Trigonal Fe2SeTe from first principles

Fe2SeTe was derived from Mn2SeTe (P-6m2; itself made from MnTe by substitution) by replacing Mn by Fe.

Method
We optimised the atoms and lattice with plane-wave PBE in VASP, keeping the symmetry. We then ran rSCAN (VASP) and all-electron LDA (VWN) (FLEUR) on the result.

Computing times, on virtual CPUs of a shared server
Method | k-points | One run
PBE (VASP) | 11×11×6 | not given
LDA (VWN) (FLEUR) | 11×11×6 | 3.3 min on 6 CPUs
rSCAN (VASP) | 11×11×6 | not given
One run is the wall time to compute the 4-atom cell from scratch, at fixed geometry with those k-points, plus any analysis of its bands, orbitals and charges, which differs between methods.

To within 0.02 Å, the relaxed crystal has the higher symmetry P-6m2. In a test of crystals so near a higher symmetry, about one in twenty had stopped over 1 meV per atom short of its minimum. The density of states is a broadened average over interpolated bands, and can be 20% or more from the value at the Fermi level itself. The Fermi velocity is from interpolated bands, which at times puts it 10 to 20% too low. Bulk Fe2SeTe was computed with one antiparallel order, which can lower its symmetry. At its relaxed geometry under PBE, the parallel order ends about 110 meV per magnetic atom higher, and no other order was tried.

Structure
The crystal is trigonal, P3m1 (No. 156), with a = 3.770 Å, c = 6.064 Å. Its sites are Fe 1a (0, 0, 0.726), 1a (0, 0, 0.274); Se 1c (2/3, 1/3, 0.500); Te 1b (1/3, 2/3, 0.000).

Properties
Formation energy (eV/atom): PBE gives 0.062
Volume per atom (Å³): PBE gives 18.66
Density of states at E_F (states/eV per atom): PBE gives 1.33, rSCAN gives 0.88, LDA (VWN) gives 1.67
Mean Fermi velocity (10⁵ m/s): PBE gives 1.2, rSCAN gives 1.6, LDA (VWN) gives 1.1

It has no band gap in PBE, and the states at the Fermi level are mainly Fe d. The machine-learned potential MACE-MPA-0 has no result, as it relaxes the crystal to another structure.

Experiment
A sample of this composition has been made, with a cell that fits P4/nmm (Ingle et al., 2014).

Stability
In PBE it is unstable against its elements.